Relaxed structures from a DFT study of interstitial N in MgO (Fm-3m)

They can include metastable forms and reference structures, such as a clean host or a free molecule. Learned potentials proposed many of the starting structures, and made any amorphous part.

A periodic cell (Mg80NO80, charge +3), relaxed in r2SCAN:
161
Lattice="-4.204 8.408 8.408 -8.408 8.408 -4.204 -4.204 -8.408 8.408" pbc="T T T"
O -6.322 6.26 -2.146
O -8.413 8.39 -2.109
Mg -8.407 6.326 -2.036
O -4.215 2.105 -0.012
Mg -2.111 2.105 -0.008
Mg -4.196 4.204 0.011
Mg -10.513 6.314 0.038
O -8.407 6.311 0.031
Mg -6.309 6.312 0.037
O -10.51 8.404 0.003
Mg -8.406 8.405 0.012
O -10.534 4.206 0.064
Mg -8.422 4.204 0.091
O -6.299 4.203 0.054
Mg -10.198 12.615 1.79
Mg -6.299 0.013 2.113
O -4.199 0.007 2.109
Mg -2.106 -0.006 2.101
O -10.506 2.108 2.118
Mg -8.401 2.104 2.13
O -6.289 2.109 2.13
Mg -4.196 2.093 2.084
O -2.105 2.092 2.088
Mg -10.521 4.206 2.132
O -8.398 4.205 2.138
Mg -6.306 4.205 2.116
O -4.198 4.204 2.072
O -10.506 6.303 2.119
Mg -8.402 6.306 2.128
O -6.292 6.302 2.128
Mg -10.494 8.373 2.097
O -8.406 8.406 2.118
Mg -6.303 8.398 2.113
O -10.503 10.524 2.1
Mg -8.37 10.477 2.097
N -11.847 12.682 3.469
O -10.585 12.659 3.771
Mg -4.178 4.208 4.045
Mg -6.286 -2.088 4.208
O -4.2 -2.1 4.212
O -10.515 0.027 4.206
Mg -8.39 0.028 4.209
O -6.297 0.009 4.222
Mg -4.199 -0.018 4.199
Mg -10.517 2.115 4.208
O -8.397 2.112 4.225
Mg -6.297 2.11 4.216
Mg -2.09 2.07 4.163
O -10.517 4.205 4.206
Mg -8.431 4.205 4.203
Mg -10.517 6.296 4.209
O -8.398 6.299 4.225
Mg -6.3 6.302 4.215
O -4.185 6.272 4.24
O -10.518 8.388 4.209
Mg -8.394 8.384 4.209
O -6.3 8.404 4.221
Mg -10.5 10.37 4.2
O -8.447 10.551 4.195
O -12.611 14.673 4.205
O -4.184 2.147 4.25
O -6.247 4.206 4.261
Mg -6.299 -4.203 6.323
O -4.214 -4.203 6.323
Mg -8.413 -2.107 6.304
O -6.319 -2.109 6.3
Mg -4.205 -2.112 6.318
Mg -10.518 0.014 6.318
O -8.415 -0.005 6.299
Mg -6.32 -0.026 6.306
O -4.203 -0.02 6.319
Mg -4.195 1.964 6.303
Mg -12.615 2.099 6.295
O -10.525 2.096 6.306
Mg -8.449 2.091 6.305
O -6.265 2.145 6.326
O -12.606 4.204 6.281
Mg -10.518 4.204 6.285
O -8.458 4.203 6.297
Mg -6.481 4.206 6.305
Mg -12.613 6.307 6.297
O -10.521 6.311 6.306
Mg -8.442 6.316 6.308
O -6.263 6.263 6.322
Mg -4.193 6.455 6.288
O -12.616 8.413 6.311
Mg -10.512 8.388 6.32
O -8.414 8.413 6.299
Mg -6.32 8.431 6.309
Mg -8.413 10.516 6.304
O -10.528 10.556 6.264
O -8.462 12.612 6.259
O -3.758 4.249 6.412
Mg -12.602 10.448 6.407
O -12.598 12.608 6.483
Mg -10.511 12.614 6.484
Mg -12.529 4.205 8.317
Mg -4.217 -8.35 8.418
O -4.216 -6.298 8.409
O -6.32 -4.204 8.394
Mg -4.207 -4.203 8.403
O -8.423 -2.108 8.396
Mg -6.316 -2.107 8.401
O -4.216 -2.106 8.411
Mg -4.222 -0.051 8.425
O -10.519 -0.017 8.407
Mg -8.431 -0.018 8.406
O -6.315 0 8.405
Mg -6.405 2.036 8.398
O -12.615 2.103 8.407
Mg -10.518 2.086 8.406
O -8.439 2.083 8.408
O -4.23 2.121 8.436
O -10.508 4.204 8.398
Mg -8.483 4.204 8.416
O -6.479 4.2 8.386
O -12.611 6.303 8.407
Mg -10.512 6.321 8.405
O -8.429 6.32 8.408
Mg -6.369 6.329 8.405
Mg -12.607 8.405 8.427
O -10.514 8.425 8.408
Mg -8.42 8.418 8.406
O -6.303 8.394 8.404
Mg -14.718 10.508 8.445
O -12.608 10.502 8.447
Mg -10.507 10.504 8.45
Mg -4.745 4.048 8.947
Mg -6.285 -4.203 10.463
Mg -8.402 -2.092 10.491
O -6.31 -2.093 10.497
O -8.405 -0.003 10.516
Mg -6.313 0 10.511
O -10.509 2.089 10.518
Mg -8.434 2.09 10.519
O -6.297 2.151 10.502
O -12.519 4.204 10.492
Mg -10.488 4.206 10.502
O -8.453 4.205 10.537
O -14.692 6.32 10.492
Mg -12.572 6.344 10.502
O -10.506 6.322 10.517
Mg -8.432 6.323 10.518
O -6.303 6.267 10.51
Mg -14.694 8.449 10.501
O -12.604 8.416 10.527
Mg -6.488 4.217 10.703
O -6.281 -4.204 12.516
Mg -6.292 -2.064 12.571
Mg -8.405 0.024 12.604
O -6.306 0.012 12.609
Mg -10.491 2.092 12.617
O -8.404 2.105 12.618
Mg -12.457 4.208 12.6
O -10.486 4.205 12.626
O -12.642 6.273 12.602
Mg -14.689 6.458 12.604
Mg -8.44 4.207 12.666
O -8.406 0.027 14.722
O -10.524 2.109 14.707
Mg -8.409 2.115 14.724

A periodic cell (Mg80NO80, charge +3), relaxed in r2SCAN:
161
Lattice="-4.204 8.408 8.408 -8.408 8.408 -4.204 -4.204 -8.408 8.408" pbc="T T T"
O -8.407 8.354 -2.153
O -6.326 6.284 -2.144
Mg -8.398 6.283 -1.996
O -4.202 2.094 -0.014
Mg -2.112 2.113 -0.01
O -10.526 4.202 0.046
O -6.303 4.195 0.025
Mg -4.205 4.197 -0.001
Mg -10.511 6.314 0.042
O -8.409 6.304 0.032
Mg -6.309 6.299 0.027
O -10.503 8.402 0.001
Mg -8.41 8.403 0.017
Mg -8.414 4.191 0.077
Mg -10.36 12.631 1.953
Mg -6.292 0.007 2.109
O -4.189 0 2.103
Mg -2.094 -0.011 2.096
O -10.502 2.106 2.112
Mg -8.39 2.1 2.129
O -6.281 2.106 2.127
Mg -4.191 2.089 2.09
O -2.099 2.09 2.092
Mg -10.512 4.203 2.127
O -8.392 4.197 2.133
Mg -6.302 4.201 2.108
O -4.197 4.196 2.072
O -10.502 6.296 2.116
Mg -8.402 6.301 2.125
O -6.296 6.3 2.115
Mg -10.499 8.375 2.106
O -8.412 8.408 2.117
Mg -6.313 8.402 2.106
O -10.524 10.542 2.122
Mg -8.4 10.492 2.105
N -12.115 13.105 3.711
O -10.742 12.818 3.998
O -12.402 14.479 3.996
Mg -4.183 4.211 4.058
Mg -6.278 -2.094 4.203
O -4.19 -2.106 4.199
O -10.519 0.022 4.196
Mg -8.364 0.034 4.205
O -6.283 0.007 4.214
Mg -4.19 -0.012 4.203
Mg -12.601 0.147 4.19
Mg -10.501 2.125 4.205
O -8.389 2.108 4.221
Mg -6.284 2.108 4.221
Mg -2.097 2.084 4.191
O -10.507 4.2 4.21
Mg -8.412 4.203 4.211
O -2.109 4.203 4.18
Mg -10.506 6.286 4.209
O -8.391 6.294 4.219
Mg -6.308 6.305 4.199
O -4.19 6.296 4.18
O -10.5 8.373 4.211
Mg -8.401 8.389 4.208
O -6.298 8.407 4.213
O -12.613 10.352 4.21
Mg -10.527 10.395 4.196
O -8.456 10.552 4.201
O -4.186 2.146 4.256
O -6.242 4.207 4.262
Mg -4.176 6.455 6.157
Mg -6.296 -4.208 6.315
O -4.207 -4.208 6.313
Mg -8.401 -2.111 6.309
O -6.309 -2.121 6.298
Mg -4.198 -2.121 6.311
Mg -10.518 0.003 6.311
O -8.411 -0.01 6.294
Mg -6.304 -0.044 6.293
O -4.198 -0.035 6.304
Mg -4.188 1.988 6.329
Mg -12.616 2.11 6.306
O -10.528 2.091 6.303
Mg -8.446 2.092 6.296
O -6.273 2.123 6.333
O -12.617 4.197 6.3
Mg -10.519 4.199 6.299
O -8.431 4.195 6.307
Mg -6.405 4.21 6.329
Mg -12.605 6.284 6.305
O -10.509 6.293 6.307
Mg -8.429 6.303 6.301
O -6.263 6.288 6.325
O -12.609 8.36 6.33
Mg -10.495 8.365 6.314
O -8.405 8.405 6.304
Mg -6.315 8.419 6.305
O -10.53 10.533 6.278
Mg -8.416 10.508 6.297
O -8.462 12.609 6.254
Mg -10.532 12.617 6.408
O -3.993 4.408 6.54
Mg -12.559 10.341 6.471
O -12.616 12.605 6.458
O -4.211 -6.276 8.405
O -6.321 -4.211 8.392
Mg -4.204 -4.202 8.405
O -8.427 -2.12 8.393
Mg -6.314 -2.126 8.401
O -4.208 -2.123 8.41
O -6.332 -0.051 8.4
Mg -4.208 -0.08 8.418
O -10.53 -0.021 8.403
Mg -8.451 -0.044 8.4
Mg -6.469 1.931 8.358
O -12.623 2.095 8.407
Mg -10.53 2.083 8.408
O -8.454 2.068 8.404
Mg -12.579 4.198 8.37
O -10.521 4.191 8.411
Mg -8.475 4.189 8.413
O -6.454 4.198 8.412
Mg -14.685 6.325 8.37
O -12.602 6.29 8.408
Mg -10.511 6.303 8.404
O -8.43 6.31 8.409
Mg -6.407 6.285 8.396
Mg -12.598 8.372 8.444
O -10.506 8.412 8.408
Mg -8.415 8.409 8.404
O -6.256 8.359 8.399
Mg -14.709 10.51 8.435
Mg -10.491 10.5 8.447
O -12.602 10.484 8.457
Mg -4.791 3.609 8.996
O -6.24 2.162 10.445
Mg -6.293 -4.209 10.479
Mg -8.404 -2.098 10.485
O -6.307 -2.114 10.5
O -8.402 0.005 10.499
Mg -6.306 -0.031 10.503
O -10.521 2.093 10.517
Mg -8.436 2.096 10.508
O -12.591 4.204 10.525
Mg -10.502 4.199 10.506
O -8.444 4.201 10.53
O -14.67 6.348 10.466
Mg -12.574 6.325 10.491
O -10.505 6.309 10.512
Mg -8.436 6.32 10.515
O -6.276 6.282 10.483
Mg -14.683 8.444 10.488
O -12.594 8.412 10.528
Mg -6.463 4.252 10.673
Mg -8.402 0.034 12.574
O -6.302 0.016 12.592
Mg -10.5 2.091 12.611
O -8.393 2.104 12.6
Mg -12.468 4.208 12.605
O -10.486 4.197 12.619
O -12.586 6.291 12.604
Mg -14.563 6.455 12.585
Mg -8.432 4.204 12.651
O -8.397 0.024 14.722
O -10.515 2.102 14.706
Mg -8.403 2.125 14.704

A periodic cell (Mg39NO39, atomic moments summing to 0.7 μB), relaxed in r2SCAN:
79
Lattice="-6.306 4.204 6.306 -6.306 -6.306 4.204 6.306 4.204 6.306" pbc="T T T"
O -2.098 -2.09 2.089
Mg -2.094 -0.004 2.101
O 0.004 0.011 2.084
Mg -4.176 -4.224 4.186
O -4.135 -2.098 4.181
Mg -2.094 -2.091 4.184
O -2.092 0.02 4.187
Mg -0.015 0.036 4.186
Mg -4.166 0.051 4.184
O -4.165 2.146 4.178
Mg -2.091 2.12 4.186
O 0 2.116 4.189
Mg 2.081 2.127 4.181
Mg -6.299 -4.19 6.285
O -4.194 -4.199 6.285
O -6.251 -2.102 6.319
Mg -4.176 -2.09 6.311
O -2.094 -2.097 6.279
Mg -6.286 0.01 6.265
O -4.178 0.005 6.289
Mg -2.091 0.002 6.28
O 0.01 0.006 6.283
O -6.301 2.122 6.278
Mg -4.205 2.103 6.277
O -2.098 2.111 6.288
Mg 0.002 2.101 6.293
O 2.101 2.107 6.281
O -0.019 4.181 6.298
Mg 2.074 4.186 6.293
O 4.215 4.162 6.291
O -2.095 -0.04 8.346
O -4.25 2.113 8.346
Mg -2.115 2.095 8.335
O -8.397 -2.085 8.385
Mg -6.294 -2.088 8.393
O -4.197 -2.105 8.396
Mg -2.095 -2.102 8.371
Mg -8.402 0.017 8.389
O -6.317 0.006 8.386
Mg -4.21 0.005 8.403
Mg 0.002 0.005 8.389
Mg -6.324 2.103 8.359
O 0.016 2.098 8.397
Mg 2.127 2.107 8.368
Mg -4.201 4.206 8.391
O -2.106 4.218 8.396
Mg 0.009 4.212 8.424
O 2.122 4.2 8.389
N -2.521 1.692 10.402
Mg -12.58 -2.108 10.492
O -10.494 -2.098 10.49
Mg -8.402 -2.096 10.491
Mg -2.085 -0.195 10.479
O -4.293 -0.084 10.487
O -8.405 0.002 10.486
Mg -6.329 -0.029 10.493
O 0.025 0.002 10.492
O -6.359 2.116 10.486
Mg -4.408 2.121 10.479
Mg 0.22 2.093 10.497
O -4.21 4.228 10.491
O 0.119 4.324 10.491
Mg -2.114 4.421 10.493
Mg 0.048 6.345 10.486
O -2.1 6.369 10.485
O -1.575 2.627 10.636
Mg -8.404 0.022 12.572
O -6.313 0.02 12.592
Mg -4.197 0.013 12.565
O -2.089 -0.005 12.601
Mg -6.317 2.112 12.609
O -4.216 2.121 12.602
Mg -2.083 2.124 12.637
Mg -4.196 4.213 12.594
O -2.103 4.259 12.621
Mg -2.093 6.327 12.61
O -6.293 2.115 14.7
Mg -4.193 2.12 14.694
O -4.198 4.216 14.701

A periodic cell (Mg39NO39, charge -1), relaxed in r2SCAN:
79
Lattice="-6.306 4.204 6.306 -6.306 -6.306 4.204 6.306 4.204 6.306" pbc="T T T"
O -2.081 -2.105 2.09
Mg -2.075 -0.02 2.087
O 0.018 -0.047 2.111
Mg -2.117 -2.126 4.197
Mg -4.191 -0.007 4.208
O -2.081 -0.016 4.193
Mg 0.005 -0.04 4.194
O 0.038 2.048 4.197
O -4.192 2.057 4.198
Mg -2.068 2.058 4.197
Mg 2.121 2.072 4.193
Mg -4.17 -4.259 4.328
O -4.164 -1.996 4.327
Mg -6.323 -4.236 6.317
O -4.193 -4.228 6.331
O -6.281 -2.138 6.303
Mg -4.192 -2.1 6.316
O -2.077 -2.125 6.315
Mg -6.273 -0.04 6.266
O -4.189 0.009 6.323
Mg -2.101 -0.024 6.287
O -0.016 -0.026 6.275
O -6.289 2.083 6.299
Mg -4.198 2.082 6.309
O -2.108 2.076 6.289
Mg 0.006 2.079 6.307
O 2.112 2.093 6.271
O -4.202 4.165 6.32
Mg -2.096 4.182 6.274
Mg 2.108 4.177 6.273
O 4.195 4.157 6.292
O -8.302 -2.225 8.392
Mg -6.278 -2.152 8.393
O -4.189 -2.129 8.39
Mg -2.097 -2.143 8.404
Mg -8.313 -0.053 8.37
Mg -0.083 -0.054 8.367
O -6.279 -0.029 8.395
Mg -4.198 -0.026 8.39
O -2.115 -0.032 8.397
Mg -6.301 2.074 8.396
O -4.198 2.074 8.405
Mg -2.106 2.099 8.391
O -0.108 2.2 8.354
Mg 2.138 2.185 8.36
Mg -4.196 4.17 8.407
O -2.117 4.21 8.393
Mg -0.009 4.2 8.39
O 2.119 4.198 8.383
O 1.592 0.516 8.96
O -6.294 -2.111 10.488
O -4.196 -0.053 10.467
O -8.387 -0.021 10.527
Mg -6.298 -0.023 10.501
Mg -2.105 -0.032 10.524
Mg -4.192 2.047 10.483
Mg 0.05 2.036 10.458
O -6.305 2.069 10.492
O -2.098 2.063 10.479
O -4.188 4.166 10.474
Mg -2.056 4.157 10.478
O 0.031 4.195 10.478
O -2.087 6.275 10.497
Mg 0.009 6.276 10.505
O -0.109 -0.061 10.626
O -4.183 1.973 12.5
Mg -4.172 4.145 12.49
O -1.991 4.165 12.503
Mg -8.388 -0.016 12.616
O -6.3 -0.026 12.602
Mg -4.194 -0.046 12.581
O -2.115 -0.048 12.627
Mg -6.269 2.077 12.601
Mg -2.085 2.072 12.593
Mg -2.088 6.249 12.601
Mg -0.002 8.4 12.609
N -3.91 3.874 14.383
Mg -4.172 1.978 14.678
O -6.322 2.054 14.709

A periodic cell (Mg80NO80, charge -3), relaxed in r2SCAN:
161
Lattice="-4.204 8.408 8.408 -8.408 8.408 -4.204 -4.204 -8.408 8.408" pbc="T T T"
Mg -8.427 6.297 -2.096
O -6.328 6.298 -2.099
O -8.422 8.395 -2.091
Mg -2.094 2.114 0.016
O -4.139 2.167 -0.003
Mg -8.419 4.186 0.003
O -6.314 4.205 0.001
Mg -4.197 4.211 0.013
O -8.413 6.297 0.003
Mg -6.317 6.293 -0.001
O -10.489 8.398 0.035
Mg -8.413 8.403 0.009
Mg -2.101 -0.006 2.129
O -10.528 2.079 2.078
Mg -8.404 2.08 2.097
Mg -4.227 2.082 2.11
O -2.106 2.087 2.11
Mg -10.514 4.175 2.092
O -8.414 4.202 2.095
Mg -6.318 4.204 2.124
O -4.22 4.199 2.104
O -10.504 6.299 2.106
Mg -8.406 6.29 2.1
O -6.306 6.3 2.088
Mg -10.506 8.406 2.111
O -8.394 8.406 2.093
Mg -6.311 8.403 2.098
O -10.512 10.508 2.097
Mg -8.412 10.512 2.106
Mg -10.503 12.638 2.078
Mg -6.316 0 2.214
O -4.115 -0.009 2.215
O -6.319 2.185 2.203
O -10.521 4.095 4.112
O -8.342 6.311 4.141
O -10.474 8.438 4.149
O -2.114 -4.197 4.214
Mg -6.313 -2.115 4.22
O -4.198 -2.109 4.242
Mg -2.112 -2.109 4.217
O -10.542 -0.011 4.213
Mg -8.434 -0.007 4.208
Mg -4.193 -0.006 4.236
Mg -10.518 2.069 4.177
O -8.42 2.087 4.22
Mg -6.32 2.114 4.23
O -4.218 2.086 4.228
Mg -2.116 2.098 4.208
O -2.183 4.129 4.203
Mg -12.598 4.206 4.222
Mg -8.432 4.197 4.23
O -6.304 4.214 4.223
Mg -4.215 4.193 4.205
Mg -10.5 6.262 4.21
Mg -6.303 6.294 4.205
O -4.23 6.303 4.204
Mg -8.365 8.395 4.17
O -6.299 8.409 4.199
O -8.404 10.501 4.219
Mg -10.524 10.556 4.165
O -10.522 12.627 4.21
O -6.311 -0.005 4.251
O -13.063 8.698 6.031
O -10.232 5.891 6.055
Mg -10.297 8.61 6.12
O -8.404 -4.189 6.306
Mg -6.296 -4.196 6.317
O -4.211 -4.21 6.304
Mg -8.416 -2.107 6.307
O -6.314 -2.113 6.303
Mg -4.203 -2.109 6.326
Mg -10.531 -0.013 6.3
O -8.448 -0.018 6.286
Mg -6.323 -0.009 6.303
O -4.201 -0.007 6.314
O -10.522 2.049 6.302
Mg -12.63 2.09 6.308
Mg -8.396 2.073 6.313
O -6.296 2.079 6.308
Mg -4.209 2.108 6.305
O -12.63 4.125 6.272
Mg -10.514 4.081 6.308
O -8.316 4.093 6.317
Mg -6.301 4.181 6.32
O -4.221 4.212 6.305
Mg -8.391 6.256 6.302
O -6.305 6.306 6.313
Mg -4.221 6.304 6.31
O -8.338 8.437 6.284
Mg -6.304 8.411 6.314
Mg -12.665 10.526 6.295
O -10.481 10.576 6.28
Mg -8.365 10.554 6.324
O -12.626 12.62 6.31
Mg -10.517 12.613 6.307
Mg -12.569 6.366 6.39
O -11.353 7.611 7.076
O -6.426 -0.018 8.308
O -4.2 2.173 8.345
Mg -10.609 6.398 8.308
Mg -12.569 8.32 8.316
O -4.218 -6.335 8.4
O -6.299 -4.196 8.402
O -8.443 -2.114 8.393
Mg -6.305 -2.089 8.423
O -4.205 -2.105 8.395
O -10.529 -0.014 8.402
Mg -8.442 -0.009 8.386
Mg -4.245 0.009 8.408
O -12.621 2.08 8.413
Mg -10.522 2.092 8.418
O -8.432 2.078 8.409
Mg -6.314 2.077 8.435
O -10.49 4.125 8.421
Mg -12.621 4.227 8.412
Mg -8.437 4.207 8.395
O -6.315 4.211 8.416
Mg -4.221 4.213 8.401
Mg -14.705 6.298 8.41
O -8.393 6.308 8.414
Mg -6.328 6.302 8.417
O -4.237 6.305 8.431
O -6.307 8.407 8.423
Mg -4.219 8.399 8.407
O -12.621 10.526 8.406
N -12.741 6.189 8.524
Mg -8.395 8.418 8.458
Mg -10.505 10.51 8.452
O -10.245 8.656 8.805
Mg -6.297 -4.192 10.527
Mg -8.425 -2.12 10.508
O -6.393 -2.117 10.472
O -8.468 -0.001 10.501
Mg -6.45 0 10.506
O -10.523 2.088 10.521
Mg -8.45 2.134 10.508
O -6.435 2.21 10.518
Mg -10.54 4.238 10.489
O -8.443 4.231 10.52
Mg -6.347 4.22 10.512
Mg -12.622 6.307 10.485
Mg -8.445 6.325 10.511
O -6.31 6.3 10.529
Mg -14.709 8.386 10.481
O -12.621 4.133 10.587
O -14.804 6.308 10.583
O -10.492 6.302 10.596
O -12.637 8.438 10.582
Mg -8.431 0.001 12.622
O -6.402 0.028 12.616
Mg -10.516 2.111 12.613
O -8.443 2.114 12.618
Mg -6.315 2.081 12.588
Mg -12.617 4.206 12.616
O -10.519 4.197 12.634
Mg -8.424 4.207 12.613
Mg -14.733 6.304 12.612
O -12.63 6.301 12.632
O -8.439 -0.001 14.724
O -10.5 2.113 14.718
Mg -8.412 2.098 14.711

A periodic cell (Mg80NO80, charge -1), relaxed in r2SCAN:
161
Lattice="-4.204 8.408 8.408 -8.408 8.408 -4.204 -4.204 -8.408 8.408" pbc="T T T"
Mg -8.405 6.321 -2.105
O -6.307 6.328 -2.104
O -8.479 8.366 -2.12
O -4.197 2.101 -0.025
Mg -2.119 2.1 -0.031
Mg -8.4 4.214 -0.008
O -6.3 4.211 -0.012
Mg -4.206 4.211 -0.01
Mg -10.504 6.313 -0.006
O -8.412 6.308 0
Mg -6.307 6.32 -0.004
Mg -8.398 8.435 -0.011
O -10.517 2.103 2.026
O -6.249 2.101 2.044
Mg -6.304 0 2.104
O -4.2 -0.006 2.094
Mg -2.119 -0.021 2.098
Mg -8.359 2.098 2.053
Mg -4.198 2.101 2.083
O -2.148 2.101 2.09
Mg -10.505 4.221 2.075
O -8.403 4.211 2.073
Mg -6.303 4.203 2.097
O -4.205 4.208 2.095
O -10.51 6.306 2.096
Mg -8.406 6.298 2.102
O -6.306 6.291 2.114
Mg -10.509 8.4 2.107
O -8.418 8.399 2.121
Mg -6.314 8.386 2.12
O -10.538 10.51 2.135
Mg -8.443 10.513 2.128
Mg -10.512 12.62 2.107
Mg -10.577 2.108 3.989
O -8.223 2.103 4.022
O -10.546 -0.047 4.113
Mg -6.312 -2.086 4.21
O -4.199 -2.106 4.206
O -6.272 -0.006 4.205
Mg -4.197 -0.008 4.203
O -2.115 -0.004 4.209
Mg -8.425 0.065 4.223
Mg -6.256 2.097 4.163
O -4.193 2.1 4.203
Mg -2.124 2.104 4.23
Mg -8.411 4.136 4.208
O -10.528 4.201 4.165
O -6.278 4.207 4.205
Mg -4.201 4.209 4.204
O -2.124 4.209 4.211
Mg -10.509 6.278 4.208
O -8.411 6.286 4.207
Mg -6.314 6.289 4.206
O -4.207 6.307 4.203
Mg -12.603 8.398 4.211
O -10.51 8.396 4.213
Mg -8.415 8.393 4.207
O -6.316 8.399 4.206
O -12.603 10.51 4.226
Mg -10.516 10.509 4.216
O -8.421 10.51 4.211
Mg -12.607 12.62 4.209
O -10.513 12.62 4.213
O -9.868 1.923 5.665
Mg -6.309 -4.196 6.302
O -4.207 -4.209 6.292
Mg -8.409 -2.081 6.307
O -6.286 -2.117 6.308
Mg -4.197 -2.111 6.308
O -8.317 -0.048 6.343
Mg -6.274 -0.026 6.31
O -4.192 -0.007 6.313
Mg -10.525 0.121 6.319
Mg -12.764 2.107 6.305
O -6.23 2.103 6.324
Mg -4.191 2.101 6.321
Mg -10.54 4.136 6.335
O -8.37 4.201 6.326
Mg -6.281 4.22 6.309
O -4.199 4.207 6.312
O -12.71 4.269 6.3
Mg -12.621 6.297 6.31
O -10.512 6.283 6.307
Mg -8.414 6.277 6.306
O -6.302 6.305 6.305
Mg -4.201 6.308 6.304
O -12.606 8.402 6.309
Mg -10.508 8.39 6.306
O -8.413 8.396 6.299
Mg -6.314 8.397 6.3
Mg -12.598 10.509 6.314
O -10.505 10.509 6.304
Mg -8.413 10.509 6.296
O -12.608 12.617 6.307
Mg -10.508 12.63 6.305
Mg -8.192 2.107 6.375
N -10.892 2.173 6.685
O -4.242 -6.309 8.358
O -6.32 -4.206 8.395
Mg -4.214 -4.204 8.417
O -8.403 -2.112 8.417
Mg -6.307 -2.103 8.408
O -4.205 -2.1 8.404
Mg -8.407 -0.007 8.412
O -6.283 -0.001 8.425
O -8.364 2.1 8.448
Mg -6.272 2.099 8.447
Mg -12.611 4.19 8.406
Mg -8.421 4.204 8.42
O -6.296 4.201 8.418
O -12.62 6.31 8.412
Mg -10.514 6.299 8.418
O -8.403 6.308 8.411
Mg -6.309 6.302 8.407
O -4.216 6.296 8.4
Mg -12.605 8.398 8.403
O -10.502 8.399 8.398
Mg -8.409 8.399 8.398
O -6.319 8.405 8.393
Mg -4.208 8.4 8.401
O -12.597 10.509 8.393
Mg -10.492 10.508 8.39
O -10.498 -0.043 8.477
O -12.712 2.112 8.508
O -10.508 4.269 8.505
Mg -10.517 2.107 8.559
Mg -6.332 -4.18 10.51
Mg -8.415 -2.098 10.51
O -6.327 -2.085 10.509
O -8.407 0.003 10.523
Mg -6.305 -0.007 10.513
Mg -8.396 2.102 10.527
O -6.291 2.102 10.526
O -12.625 4.214 10.535
Mg -10.52 4.231 10.536
O -8.404 4.202 10.526
Mg -6.304 4.211 10.512
O -14.718 6.294 10.492
Mg -12.613 6.315 10.517
O -10.507 6.326 10.531
Mg -8.412 6.303 10.512
O -6.319 6.293 10.508
Mg -14.712 8.383 10.479
O -12.606 8.401 10.48
O -10.516 2.102 10.558
Mg -6.306 -2.109 12.607
Mg -8.413 -0.008 12.607
O -6.306 -0.003 12.602
Mg -10.524 2.101 12.611
O -8.415 2.101 12.605
Mg -6.3 2.102 12.599
Mg -12.62 4.221 12.617
O -10.515 4.21 12.618
Mg -8.409 4.209 12.61
O -6.303 4.208 12.603
Mg -14.714 6.327 12.612
O -12.611 6.319 12.615
O -8.424 -0.002 14.689
O -10.526 2.101 14.691
Mg -8.44 2.099 14.677
O -12.616 4.211 14.708
